Relaxed structures from a DFT study of Sr on Al's site in Al2O3 (R-3c); Sr relaxed off the site

They can include metastable forms, forms that only their symmetry keeps from distorting, and reference structures, such as a clean host or a free molecule. Many lattices were held, and may come from another functional.

A supercell with the defect (31 Al, 48 O and 1 Sr atoms, charge -1), relaxed in r2SCAN:
80
Lattice="-4.7539 -8.2341 0 -9.5079 0 0 -4.7539 -2.7447 -8.6536" pbc="T T T"
Al -14.264 -8.234 -8.415
Al -9.504 -8.149 -8.43
Al -11.815 -4.163 -8.43
Al -7.207 -4.154 -8.43
O -8.371 -9.218 -7.596
O -11.147 -8.371 -7.561
O -8.751 -6.687 -7.586
O -10.927 -5.546 -7.587
O -6.192 -5.466 -7.561
O -13.305 -4.612 -7.596
O -8.848 -4.231 -7.586
O -11.188 -2.627 -7.561
O -6.849 -2.637 -7.597
O -13.451 -9.558 -7.547
O -15.817 -8.275 -7.547
O -13.524 -6.868 -7.546
Sr -4.755 -2.746 -7.219
Al -11.887 -6.883 -6.728
Al -7.113 -6.851 -6.728
Al -9.527 -2.733 -6.728
Al -9.509 -5.489 -6.253
Al -16.626 -9.563 -6.22
Al -11.931 -9.615 -6.22
Al -14.233 -5.524 -6.22
O -14.989 -9.712 -5.375
O -12.621 -8.125 -5.376
O -7.847 -8.09 -5.371
O -15.18 -6.867 -5.375
O -10.423 -6.865 -5.407
O -12.592 -5.631 -5.371
O -7.86 -5.594 -5.407
O -10.245 -4.011 -5.408
O -8.089 -2.75 -5.371
O -10.332 -9.668 -5.321
O -5.48 -4.114 -5.321
O -12.716 -2.688 -5.321
Al -14.263 -8.234 -4.552
Al -9.521 -8.242 -4.57
Al -11.887 -4.104 -4.57
Al -7.12 -4.123 -4.57
Al -4.755 -2.744 -4.205
Al -11.884 -6.856 -4.078
Al -7.137 -6.863 -4.078
Al -9.505 -2.748 -4.078
O -8.798 -6.965 -3.252
O -11.143 -5.365 -3.253
O -8.586 -4.135 -3.253
O -3.819 -4.096 -3.255
O -6.393 -2.878 -3.255
O -4.053 -1.256 -3.256
O -10.997 -8.212 -3.195
O -6.207 -8.233 -3.219
O -13.536 -6.976 -3.219
O -6.407 -5.415 -3.195
O -11.123 -2.837 -3.194
O -8.784 -1.256 -3.22
Al -9.509 -5.489 -2.407
Al -4.725 -5.468 -2.42
Al -7.129 -1.408 -2.42
Al -2.411 -1.356 -2.42
Al -9.536 -8.231 -1.95
Al -11.87 -4.094 -1.95
Al -7.12 -4.142 -1.95
Al -14.263 -8.234 -1.911
O -7.837 -2.667 -1.15
O -7.9 -8.351 -1.149
O -10.245 -6.744 -1.092
O -12.79 -5.452 -1.149
O -8.056 -5.499 -1.091
O -10.227 -4.227 -1.092
O -5.473 -4.231 -1.088
O -3.11 -2.625 -1.088
O -5.681 -1.38 -1.088
O -12.648 -8.339 -0.994
O -5.473 -6.786 -0.994
O -10.405 -1.346 -0.993
Al -7.209 -6.879 -0.231
Al -11.864 -6.786 -0.231
Al -9.454 -2.802 -0.23
Al -4.755 -2.745 -0.241

A supercell with the defect (63 Al, 96 O and 1 Sr atoms, charge -1), relaxed in r2SCAN:
160
Lattice="9.5079 -5.4894 -4.3268 0 10.9788 -4.3268 9.5079 5.4894 4.3268" pbc="T T T"
Sr 9.508 5.489 -7.228
Al 9.528 2.715 -6.218
Al 7.095 6.859 -6.218
Al 11.9 6.894 -6.218
O 8.783 -1.472 -5.411
O 8.577 1.355 -5.404
O 11.182 2.607 -5.385
O 6.174 5.48 -5.385
O 13.553 6.75 -5.404
O 15.899 8.343 -5.411
O 6.393 8.362 -5.404
O 11.167 8.381 -5.385
O 3.841 9.597 -5.411
O 8.778 4.125 -5.321
O 11.054 5.54 -5.321
O 8.69 6.803 -5.321
Al 9.521 0.027 -4.565
Al 7.14 4.106 -4.56
Al 11.89 4.13 -4.56
Al 4.771 8.209 -4.565
Al 9.494 8.232 -4.56
Al 14.231 8.232 -4.565
Al 9.508 5.489 -4.193
Al 9.514 -2.651 -4.102
Al 7.128 1.371 -4.081
Al 11.894 1.38 -4.09
Al 4.756 5.477 -4.09
Al 14.265 5.488 -4.081
Al 2.455 9.555 -4.102
Al 7.131 9.61 -4.081
Al 11.873 9.61 -4.09
Al 16.555 9.565 -4.102
O 10.663 -3.722 -3.272
O 10.24 -1.185 -3.253
O 12.811 0.007 -3.252
O 3.108 5.37 -3.252
O 3.362 8.193 -3.253
O 0.953 9.094 -3.272
O 14.922 9.46 -3.253
O 12.604 11.091 -3.252
O 16.907 11.096 -3.272
O 7.863 -2.865 -3.24
O 5.478 -1.24 -3.246
O 8.045 0.001 -3.242
O 5.476 1.263 -3.246
O 10.234 1.29 -3.248
O 7.841 2.832 -3.209
O 12.62 2.86 -3.243
O 5.675 4.108 -3.243
O 10.44 4.13 -3.236
O 15.184 4.111 -3.246
O 7.865 5.362 -3.236
O 12.643 5.375 -3.209
O 17.351 5.364 -3.246
O 5.508 6.96 -3.248
O 10.219 6.976 -3.236
O 14.992 6.967 -3.242
O 12.781 8.218 -3.248
O 17.566 8.242 -3.24
O 8.04 8.262 -3.209
O 5.486 9.5 -3.242
O 10.228 9.5 -3.243
O 3.095 11.091 -3.24
O 7.863 11.094 -3.246
O 5.695 12.344 -3.246
Al 7.132 -1.376 -2.4
Al 11.893 -1.376 -2.416
Al 4.756 2.748 -2.408
Al 14.258 2.745 -2.408
Al 9.51 2.768 -2.413
Al 7.15 6.849 -2.413
Al 2.369 6.857 -2.416
Al 11.864 6.852 -2.413
Al 16.641 6.865 -2.4
Al 4.75 10.979 -2.4
Al 9.509 10.976 -2.408
Al 14.261 10.988 -2.416
Al 4.756 0.001 -1.926
Al 9.51 0.017 -1.924
Al 14.24 0.006 -1.948
Al 2.392 4.133 -1.948
Al 7.139 4.118 -1.929
Al 11.88 4.124 -1.929
Al 16.637 4.118 -1.926
Al 4.767 8.224 -1.924
Al 9.504 8.226 -1.929
Al 14.246 8.228 -1.924
Al 7.131 12.349 -1.926
Al 11.89 12.33 -1.948
O 8.586 -1.358 -1.079
O 13.339 -1.356 -1.076
O 6.401 -0.106 -1.081
O 11.156 -0.096 -1.089
O 15.873 -0.112 -1.145
O 4.044 1.489 -1.087
O 8.781 1.49 -1.074
O 13.519 1.495 -1.104
O 6.224 2.744 -1.075
O 1.474 2.778 -1.145
O 10.959 2.755 -1.081
O 15.704 2.758 -1.087
O 4.043 4.013 -1.104
O 8.779 4.009 -1.068
O 13.527 4.019 -1.075
O 1.663 5.594 -1.076
O 6.414 5.6 -1.081
O 11.154 5.599 -1.068
O 15.907 5.597 -1.081
O 3.847 6.855 -1.089
O 8.589 6.861 -1.068
O 13.335 6.86 -1.074
O 6.407 8.119 -1.074
O 11.15 8.113 -1.081
O 15.899 8.115 -1.079
O 4.038 9.711 -1.079
O 8.772 9.705 -1.075
O 13.52 9.709 -1.089
O 6.215 10.977 -1.081
O 10.962 10.96 -1.104
O 8.775 12.222 -1.087
O 13.521 12.23 -1.076
O 11.176 13.803 -1.145
O 1.622 -0.103 -1.004
O 18.293 1.457 -1.004
O 8.607 15.115 -1.004
Al 11.879 1.378 -0.254
Al 4.761 5.492 -0.254
Al 11.883 9.599 -0.254
Al 7.141 1.366 -0.24
Al 16.545 1.371 -0.231
Al 2.422 1.454 -0.231
Al 9.508 5.489 -0.238
Al 14.262 5.501 -0.24
Al 7.121 9.601 -0.24
Al 9.556 13.643 -0.231
Al 9.508 2.746 0.239
Al 4.812 2.763 0.234
Al 14.217 2.786 0.234
Al 7.132 6.861 0.239
Al 11.884 6.861 0.239
Al 9.494 10.919 0.234
O 10.419 1.364 1.067
O 15.056 1.468 1.105
O 7.867 2.647 1.102
O 12.583 2.645 1.055
O 3.251 2.695 1.105
O 5.507 4.248 1.055
O 10.227 4.233 1.098
O 8.06 5.495 1.098
O 12.79 5.489 1.102
O 10.237 6.74 1.098
O 5.48 6.763 1.067
O 7.867 8.332 1.102
O 12.625 8.341 1.067
O 10.433 9.575 1.055
O 10.216 12.305 1.105
Al 7.123 4.136 1.924
Al 11.873 4.101 1.924
Al 9.528 8.232 1.924
Al 9.508 5.489 2.408

A supercell with the defect (31 Al, 48 O and 1 Sr atoms, charge -1), relaxed in HSE06:
80
Lattice="-4.7509 -8.2288 0 -9.5018 0 0 -4.7509 -2.7429 -8.6486" pbc="T T T"
Al -14.254 -8.229 -8.411
Al -9.498 -8.144 -8.429
Al -11.806 -4.16 -8.429
Al -7.201 -4.152 -8.429
O -8.366 -9.216 -7.598
O -11.138 -8.365 -7.56
O -8.745 -6.683 -7.585
O -10.919 -5.542 -7.586
O -6.188 -5.462 -7.559
O -13.298 -4.607 -7.597
O -8.842 -4.229 -7.585
O -11.179 -2.626 -7.559
O -6.841 -2.634 -7.598
O -13.44 -9.552 -7.545
O -15.807 -8.271 -7.545
O -13.515 -6.862 -7.545
Sr -4.751 -2.745 -7.208
Al -11.878 -6.878 -6.729
Al -7.108 -6.847 -6.729
Al -9.52 -2.732 -6.729
Al -9.502 -5.486 -6.253
Al -16.613 -9.557 -6.22
Al -11.924 -9.608 -6.22
Al -14.223 -5.522 -6.22
O -14.978 -9.707 -5.375
O -12.612 -8.119 -5.376
O -7.842 -8.086 -5.372
O -15.17 -6.863 -5.375
O -10.416 -6.861 -5.407
O -12.583 -5.627 -5.372
O -7.854 -5.591 -5.407
O -10.237 -4.008 -5.408
O -8.082 -2.749 -5.372
O -10.325 -9.662 -5.32
O -5.475 -4.112 -5.32
O -12.707 -2.686 -5.32
Al -14.253 -8.229 -4.554
Al -9.515 -8.237 -4.572
Al -11.878 -4.101 -4.572
Al -7.114 -4.121 -4.571
Al -4.751 -2.743 -4.203
Al -11.876 -6.852 -4.078
Al -7.133 -6.859 -4.078
Al -9.498 -2.747 -4.078
O -8.792 -6.96 -3.254
O -11.135 -5.361 -3.255
O -8.579 -4.133 -3.255
O -3.815 -4.093 -3.257
O -6.388 -2.877 -3.256
O -4.05 -1.255 -3.257
O -10.99 -8.206 -3.196
O -6.202 -8.228 -3.221
O -13.527 -6.971 -3.221
O -6.402 -5.412 -3.196
O -11.114 -2.835 -3.195
O -8.777 -1.255 -3.222
Al -9.502 -5.486 -2.41
Al -4.721 -5.465 -2.423
Al -7.124 -1.408 -2.423
Al -2.409 -1.355 -2.423
Al -9.53 -8.226 -1.952
Al -11.861 -4.091 -1.952
Al -7.115 -4.14 -1.952
Al -14.253 -8.229 -1.912
O -7.895 -8.346 -1.152
O -12.781 -5.448 -1.152
O -7.83 -2.666 -1.154
O -10.238 -6.739 -1.094
O -8.05 -5.496 -1.094
O -10.219 -4.224 -1.094
O -5.469 -4.228 -1.091
O -3.107 -2.623 -1.091
O -5.677 -1.379 -1.091
O -12.639 -8.334 -0.998
O -5.469 -6.781 -0.998
O -10.398 -1.346 -0.997
Al -7.202 -6.876 -0.236
Al -11.856 -6.783 -0.236
Al -9.447 -2.8 -0.236
Al -4.751 -2.743 -0.245

A supercell with the defect (31 Al, 48 O and 1 Sr atoms, charge -1), relaxed in PBEsol:
80
Lattice="-4.7727 -8.2666 0 -9.5455 0 0 -4.7727 -2.7555 -8.6721" pbc="T T T"
Al -14.319 -8.267 -8.436
Al -9.542 -8.183 -8.448
Al -11.861 -4.177 -8.449
Al -7.233 -4.171 -8.449
O -13.497 -9.595 -7.566
O -8.406 -9.258 -7.611
O -11.192 -8.404 -7.581
O -15.88 -8.313 -7.566
O -13.58 -6.891 -7.565
O -8.786 -6.713 -7.606
O -10.968 -5.567 -7.607
O -6.214 -5.489 -7.581
O -13.359 -4.627 -7.61
O -8.882 -4.249 -7.606
O -11.231 -2.635 -7.581
O -6.871 -2.648 -7.611
Sr -4.773 -2.757 -7.234
Al -11.934 -6.908 -6.75
Al -7.141 -6.881 -6.749
Al -9.562 -2.744 -6.749
Al -9.546 -5.511 -6.268
Al -11.976 -9.652 -6.234
Al -16.69 -9.603 -6.234
Al -14.29 -5.546 -6.234
O -15.046 -9.754 -5.391
O -12.669 -8.155 -5.391
O -7.876 -8.122 -5.386
O -15.242 -6.894 -5.39
O -10.465 -6.892 -5.422
O -12.64 -5.655 -5.386
O -7.889 -5.618 -5.423
O -10.284 -4.025 -5.423
O -8.121 -2.761 -5.386
O -10.369 -9.71 -5.339
O -5.499 -4.127 -5.339
O -12.77 -2.7 -5.339
Al -14.319 -8.267 -4.569
Al -9.558 -8.275 -4.587
Al -11.934 -4.12 -4.587
Al -7.147 -4.14 -4.587
Al -4.773 -2.755 -4.216
Al -11.93 -6.883 -4.087
Al -7.165 -6.89 -4.087
Al -9.542 -2.759 -4.087
O -8.833 -6.994 -3.263
O -11.188 -5.384 -3.264
O -8.617 -4.152 -3.264
O -3.832 -4.111 -3.266
O -6.417 -2.891 -3.266
O -4.069 -1.261 -3.266
O -6.229 -8.265 -3.23
O -11.038 -8.243 -3.205
O -13.59 -7.005 -3.229
O -6.433 -5.435 -3.206
O -11.166 -2.85 -3.204
O -8.819 -1.259 -3.23
Al -9.546 -5.511 -2.419
Al -4.744 -5.491 -2.432
Al -7.156 -1.412 -2.432
Al -2.418 -1.363 -2.432
Al -9.572 -8.264 -1.955
Al -7.149 -4.157 -1.955
Al -11.917 -4.112 -1.955
Al -14.319 -8.267 -1.916
O -7.928 -8.387 -1.152
O -12.844 -5.475 -1.153
O -7.867 -2.674 -1.154
O -10.283 -6.77 -1.098
O -8.089 -5.52 -1.097
O -10.266 -4.246 -1.098
O -5.494 -4.249 -1.096
O -3.121 -2.635 -1.095
O -5.704 -1.385 -1.095
O -12.696 -8.374 -0.999
O -5.494 -6.811 -0.999
O -10.447 -1.352 -0.998
Al -7.235 -6.907 -0.236
Al -11.911 -6.815 -0.236
Al -9.492 -2.812 -0.236
Al -4.773 -2.756 -0.249
